Relaxed structures: BaTiO3

In BaTiO3, one Ti atom in 6 (site 1 of 2) was replaced by Sc, V or Zr. All runs used one cell of 30 atoms, in which the atoms and the lattice relaxed.

BaTiO3 (P63/mmc), relaxed in r2SCAN+D3(BJ):
{"group": "P6_3/mmc", "cell": {"a": 5.707, "c": 13.913}, "sites": [["Ba", "2b", 0, 0, 0.25], ["Ba", "4f", "1/3", "2/3", 0.097], ["O", "6h", 0.0347, 0.5174, 0.75], ["O", "12k", 0.1652, 0.3305, 0.5806], ["Ti", "2a", 0, 0, 0], ["Ti", "4f", "1/3", "2/3", 0.6536]]}

Sc substituting for Ti (site 1 of 2) in BaTiO3 (P63/mmc), 1 in 6, spin-polarized, relaxed in r2SCAN (doubtful: the cell's symmetry or starting geometry may have kept it from a lower structure):
{"group": "P-3m1", "cell": {"a": 5.771, "c": 14.109}, "sites": [["Ba", "2c", 0, 0, 0.2521], ["Ba", "2d", "1/3", "2/3", 0.1001], ["Ba", "2d", "1/3", "2/3", 0.4058], ["O", "6i", 0.036, 0.518, 0.7447], ["O", "6i", 0.1649, 0.3299, 0.5793], ["O", "6i", 0.1704, 0.3409, 0.9133], ["Sc", "1a", 0, 0, 0], ["Ti", "1b", 0, 0, 0.5], ["Ti", "2d", "1/3", "2/3", 0.6532], ["Ti", "2d", "1/3", "2/3", 0.8487]]}

Sc substituting for Ti (site 1 of 2) in BaTiO3 (P63/mmc), 1 in 6, spin-polarized, relaxed in PBEsol (doubtful):
{"group": "P-3m1", "cell": {"a": 5.727, "c": 14.033}, "sites": [["Ba", "2c", 0, 0, 0.252], ["Ba", "2d", "1/3", "2/3", 0.101], ["Ba", "2d", "1/3", "2/3", 0.4054], ["O", "6i", 0.0329, 0.5165, 0.7448], ["O", "6i", 0.165, 0.3301, 0.5793], ["O", "6i", 0.1698, 0.3396, 0.913], ["Sc", "1a", 0, 0, 0], ["Ti", "1b", 0, 0, 0.5], ["Ti", "2d", "1/3", "2/3", 0.6533], ["Ti", "2d", "1/3", "2/3", 0.8483]]}

Sc substituting for Ti (site 1 of 2) in BaTiO3 (P63/mmc), 1 in 6, spin-polarized, relaxed in r2SCAN+D3(BJ) (doubtful: the cell's symmetry or starting geometry may have kept it from a lower structure):
{"group": "P-3m1", "cell": {"a": 5.75, "c": 14.066}, "sites": [["Ba", "2c", 0, 0, 0.2519], ["Ba", "2d", "1/3", "2/3", 0.0998], ["Ba", "2d", "1/3", "2/3", 0.4056], ["O", "6i", 0.0349, 0.5174, 0.7448], ["O", "6i", 0.165, 0.33, 0.5793], ["O", "6i", 0.1703, 0.3406, 0.9133], ["Sc", "1a", 0, 0, 0], ["Ti", "1b", 0, 0, 0.5], ["Ti", "2d", "1/3", "2/3", 0.653], ["Ti", "2d", "1/3", "2/3", 0.8486]]}

V substituting for Ti (site 1 of 2) in BaTiO3 (P63/mmc), 1 in 6, spin-polarized, relaxed in r2SCAN (doubtful: the cell's symmetry or starting geometry may have kept it from a lower structure):
{"group": "P-3m1", "cell": {"a": 5.719, "c": 13.888}, "sites": [["Ba", "2c", 0, 0, 0.248], ["Ba", "2d", "1/3", "2/3", 0.0958], ["Ba", "2d", "1/3", "2/3", 0.4026], ["O", "6i", 0.0357, 0.5178, 0.7513], ["O", "6i", 0.1645, 0.329, 0.9215], ["O", "6i", 0.1652, 0.3305, 0.581], ["Ti", "1b", 0, 0, 0.5], ["Ti", "2d", "1/3", "2/3", 0.6544], ["Ti", "2d", "1/3", "2/3", 0.8479], ["V", "1a", 0, 0, 0]]}

V substituting for Ti (site 1 of 2) in BaTiO3 (P63/mmc), 1 in 6, spin-polarized, relaxed in PBEsol (doubtful: the cell's symmetry or starting geometry may have kept it from a lower structure):
{"group": "P-3m1", "cell": {"a": 5.67, "c": 13.827}, "sites": [["Ba", "2c", 0, 0, 0.2486], ["Ba", "2d", "1/3", "2/3", 0.0964], ["Ba", "2d", "1/3", "2/3", 0.4024], ["O", "6i", 0.0323, 0.5162, 0.7514], ["O", "6i", 0.1634, 0.3268, 0.9213], ["O", "6i", 0.1652, 0.3304, 0.5812], ["Ti", "1b", 0, 0, 0.5], ["Ti", "2d", "1/3", "2/3", 0.6547], ["Ti", "2d", "1/3", "2/3", 0.8479], ["V", "1a", 0, 0, 0]]}

V substituting for Ti (site 1 of 2) in BaTiO3 (P63/mmc), 1 in 6, spin-polarized, relaxed in r2SCAN+D3(BJ) (doubtful: the cell's symmetry or starting geometry may have kept it from a lower structure):
{"group": "P-3m1", "cell": {"a": 5.699, "c": 13.846}, "sites": [["Ba", "2c", 0, 0, 0.248], ["Ba", "2d", "1/3", "2/3", 0.0959], ["Ba", "2d", "1/3", "2/3", 0.4025], ["O", "6i", 0.0346, 0.5173, 0.7513], ["O", "6i", 0.1645, 0.329, 0.9216], ["O", "6i", 0.1653, 0.3305, 0.581], ["Ti", "1b", 0, 0, 0.5], ["Ti", "2d", "1/3", "2/3", 0.6544], ["Ti", "2d", "1/3", "2/3", 0.848], ["V", "1a", 0, 0, 0]]}

Zr substituting for Ti (site 1 of 2) in BaTiO3 (P63/mmc), 1 in 6, relaxed in r2SCAN:
{"group": "P-3m1", "cell": {"a": 5.777, "c": 14.121}, "sites": [["Ba", "2c", 0, 0, 0.2556], ["Ba", "2d", "1/3", "2/3", 0.105], ["Ba", "2d", "1/3", "2/3", 0.4048], ["O", "6i", 0.0364, 0.5182, 0.746], ["O", "6i", 0.1651, 0.3301, 0.5794], ["O", "6i", 0.1699, 0.3398, 0.9139], ["Ti", "1b", 0, 0, 0.5], ["Ti", "2d", "1/3", "2/3", 0.6516], ["Ti", "2d", "1/3", "2/3", 0.8424], ["Zr", "1a", 0, 0, 0]]}

Zr substituting for Ti (site 1 of 2) in BaTiO3 (P63/mmc), 1 in 6, relaxed in PBEsol:
{"group": "P-3m1", "cell": {"a": 5.736, "c": 14.048}, "sites": [["Ba", "2c", 0, 0, 0.2556], ["Ba", "2d", "1/3", "2/3", 0.1061], ["Ba", "2d", "1/3", "2/3", 0.4044], ["O", "6i", 0.0335, 0.5168, 0.7457], ["O", "6i", 0.165, 0.3301, 0.5794], ["O", "6i", 0.1696, 0.3392, 0.9134], ["Ti", "1b", 0, 0, 0.5], ["Ti", "2d", "1/3", "2/3", 0.6514], ["Ti", "2d", "1/3", "2/3", 0.842], ["Zr", "1a", 0, 0, 0]]}

Zr substituting for Ti (site 1 of 2) in BaTiO3 (P63/mmc), 1 in 6, relaxed in r2SCAN+D3(BJ):
{"group": "P-3m1", "cell": {"a": 5.757, "c": 14.079}, "sites": [["Ba", "2c", 0, 0, 0.2554], ["Ba", "2d", "1/3", "2/3", 0.1047], ["Ba", "2d", "1/3", "2/3", 0.4046], ["O", "6i", 0.0353, 0.5177, 0.7459], ["O", "6i", 0.1651, 0.3302, 0.5794], ["O", "6i", 0.1699, 0.3399, 0.9138], ["Ti", "1b", 0, 0, 0.5], ["Ti", "2d", "1/3", "2/3", 0.6514], ["Ti", "2d", "1/3", "2/3", 0.8422], ["Zr", "1a", 0, 0, 0]]}
